Computed properties of Cs4Na2Li2Te3Se (Fmm2)

This crystal was built from Cs2NaLiTe2 (P-4m2) by replacing 25% of the Te by Se in an ordered pattern.

The geometry is from r2SCAN (our DFT code, 500 eV cutoff) under symmetry constraints. Single-point runs followed with the hybrid HSE06 (VASP). Values from PBEsol (our DFT code) follow a separate relaxation.

Computing times, on virtual CPUs of a shared AMD EPYC server
Method | k-points | One run
r2SCAN (our DFT code) | 4×4×4 | 1.9 min on 1 CPU
PBEsol (our DFT code) | 4×4×4 | 84 s on 1 CPU
r2SCAN+D3(BJ) (our DFT code) | 4×4×4 | 64 s on 1 CPU
HSE06 (VASP) | 2×2×2 | not given
DD-PBE0+SOC (our DFT code) | 2×2×2 | 2 min on 4 CPUs
One run is the wall time to compute the 12-atom cell from scratch, at fixed geometry with those k-points, plus any analysis of its bands, orbitals and charges, which differs between methods. One run of DD-PBE0+SOC (our DFT code) leaves out the run for its permittivity.

Spin-orbit coupling is left out of the properties listed below, though the crystal holds Te.

The crystal is orthorhombic (Fmm2). Its primitive cell in POSCAR format:
Cs4Na2Li2Te3Se
1.0
-5.1478 5.1403 0
-5.1478 -5.1403 0
5.1478 0 8.3369
Li Na Se Te Cs
2 2 1 3 4
Direct
0.9857 0.4857 0.9958
0.5101 0.0101 0.9958
0.9892 0.0041 0.9933
0.5041 0.4892 0.9933
0.6612 0.1612 0.8224
0.1548 0.6548 0.8095
0.8436 0.8436 0.1872
0.3436 0.3436 0.1872
0.4241 0.9241 0.3483
0.9215 0.4215 0.3431
0.0811 0.0811 0.6622
0.5811 0.5811 0.6622

Property | r2SCAN | HSE06 | PBEsol
Band gap (eV) | 2.70 | 2.93 | 2.16
Formation energy (eV/atom) | −1.255 | n/a | −1.056
Volume per atom (Å³) | 36.77 | n/a | 35.20
Mean static permittivity | 10.2 | n/a | 10.5
Bulk modulus (GPa) | n/a | n/a | 17
Harmonic-mean electron mass (m_e) | 0.269 | n/a | 0.234

In r2SCAN the gap is indirect; the valence edge is mainly Te p.

At 0 K, r2SCAN finds no imaginary vibration at the zone centre. Its r2SCAN energy of mixing from Cs2NaLiTe2 and Cs2NaLiSe2 in the P-4m2 structure is +8 meV/atom.